Relaxed structures: RuCo2Si6

In RuCo2Si6, every Ru atom was replaced by Fe, Ni or Ir. Each began in the structure of RuCo2Si6, and the atoms and the lattice relaxed within its symmetry.

FeCo2Si6 (P-3m1), relaxed in r2SCAN (VASP):
{"group": "P-3m1", "cell": {"a": 3.76, "c": 9.242}, "sites": [["Co", "2d", "1/3", "2/3", 0.336], ["Fe", "1a", 0, 0, 0], ["Si", "2c", 0, 0, 0.2493], ["Si", "2d", "1/3", "2/3", 0.0855], ["Si", "2d", "1/3", "2/3", 0.5843]]}

IrCo2Si6 (P-3m1), relaxed in r2SCAN (VASP):
{"group": "P-3m1", "cell": {"a": 3.819, "c": 9.539}, "sites": [["Co", "2d", "1/3", "2/3", 0.3406], ["Ir", "1a", 0, 0, 0], ["Si", "2c", 0, 0, 0.2636], ["Si", "2d", "1/3", "2/3", 0.1054], ["Si", "2d", "1/3", "2/3", 0.5816]]}

IrCo2Si6 (P-3m1), relaxed in PBEsol (VASP):
{"group": "P-3m1", "cell": {"a": 3.817, "c": 9.536}, "sites": [["Co", "2d", "1/3", "2/3", 0.3408], ["Ir", "1a", 0, 0, 0], ["Si", "2c", 0, 0, 0.2638], ["Si", "2d", "1/3", "2/3", 0.1051], ["Si", "2d", "1/3", "2/3", 0.5815]]}
